Relaxed structures: PdCu

In PdCu, one Pd atom in 16 was replaced by Zr or Re. All runs used one cell of 32 atoms, in which the atoms and the lattice relaxed.

Zr substituting for Pd in PdCu (Pm-3m), 1 in 16, relaxed in r2SCAN:
{"group": "Fm-3m", "cell": {"a": 11.972}, "sites": [["Cu", "32f", 0.1244, 0.1244, 0.3756], ["Cu", "32f", 0.1289, 0.1289, 0.1289], ["Pd", "4b", 0, 0, 0.5], ["Pd", "8c", 0.25, 0.25, 0.25], ["Pd", "24d", 0, 0.25, 0.25], ["Pd", "24e", 0, 0, 0.2451], ["Zr", "4a", 0, 0, 0]]}

Zr substituting for Pd in PdCu (Pm-3m), 1 in 16, relaxed in PBEsol:
{"group": "Fm-3m", "cell": {"a": 11.899}, "sites": [["Cu", "32f", 0.1244, 0.1244, 0.3756], ["Cu", "32f", 0.1286, 0.1286, 0.1286], ["Pd", "4b", 0, 0, 0.5], ["Pd", "8c", 0.25, 0.25, 0.25], ["Pd", "24d", 0, 0.25, 0.25], ["Pd", "24e", 0, 0, 0.2457], ["Zr", "4a", 0, 0, 0]]}

Zr substituting for Pd in PdCu (Pm-3m), 1 in 16, relaxed in HSE06:
{"group": "Fm-3m", "cell": {"a": 12.05}, "sites": [["Cu", "32f", 0.1243, 0.1243, 0.3757], ["Cu", "32f", 0.1293, 0.1293, 0.1293], ["Pd", "4b", 0, 0, 0.5], ["Pd", "8c", 0.25, 0.25, 0.25], ["Pd", "24d", 0, 0.25, 0.25], ["Pd", "24e", 0, 0, 0.2424], ["Zr", "4a", 0, 0, 0]]}

Zr substituting for Pd in PdCu (Pm-3m), 1 in 16, relaxed in HSE12s:
{"group": "Fm-3m", "cell": {"a": 12.065}, "sites": [["Cu", "32f", 0.1243, 0.1243, 0.3757], ["Cu", "32f", 0.1298, 0.1298, 0.1298], ["Pd", "4b", 0, 0, 0.5], ["Pd", "8c", 0.25, 0.25, 0.25], ["Pd", "24d", 0, 0.25, 0.25], ["Pd", "24e", 0, 0, 0.2409], ["Zr", "4a", 0, 0, 0]]}

Re substituting for Pd in PdCu (Pm-3m), 1 in 16, relaxed in r2SCAN:
{"group": "Fm-3m", "cell": {"a": 11.909}, "sites": [["Cu", "32f", 0.1242, 0.1242, 0.3758], ["Cu", "32f", 0.1247, 0.1247, 0.1247], ["Pd", "4b", 0, 0, 0.5], ["Pd", "8c", 0.25, 0.25, 0.25], ["Pd", "24d", 0, 0.25, 0.25], ["Pd", "24e", 0, 0, 0.2467], ["Re", "4a", 0, 0, 0]]}

Re substituting for Pd in PdCu (Pm-3m), 1 in 16, relaxed in PBEsol:
{"group": "Fm-3m", "cell": {"a": 11.84}, "sites": [["Cu", "32f", 0.1242, 0.1242, 0.3758], ["Cu", "32f", 0.1249, 0.1249, 0.1249], ["Pd", "4b", 0, 0, 0.5], ["Pd", "8c", 0.25, 0.25, 0.25], ["Pd", "24d", 0, 0.25, 0.25], ["Pd", "24e", 0, 0, 0.2466], ["Re", "4a", 0, 0, 0]]}

Re substituting for Pd in PdCu (Pm-3m), 1 in 16, relaxed in HSE06 (doubtful: a missing or small moment may come from starting with too little spin, or none):
{"group": "Fm-3m", "cell": {"a": 11.982}, "sites": [["Cu", "32f", 0.1242, 0.1242, 0.3758], ["Cu", "32f", 0.1252, 0.1252, 0.1252], ["Pd", "4b", 0, 0, 0.5], ["Pd", "8c", 0.25, 0.25, 0.25], ["Pd", "24d", 0, 0.25, 0.25], ["Pd", "24e", 0, 0, 0.245], ["Re", "4a", 0, 0, 0]]}

Re substituting for Pd in PdCu (Pm-3m), 1 in 16, relaxed in HSE12s (doubtful: a missing or small moment may come from starting with too little spin, or none):
{"group": "Fm-3m", "cell": {"a": 11.997}, "sites": [["Cu", "32f", 0.1242, 0.1242, 0.3758], ["Cu", "32f", 0.1255, 0.1255, 0.1255], ["Pd", "4b", 0, 0, 0.5], ["Pd", "8c", 0.25, 0.25, 0.25], ["Pd", "24d", 0, 0.25, 0.25], ["Pd", "24e", 0, 0, 0.2446], ["Re", "4a", 0, 0, 0]]}
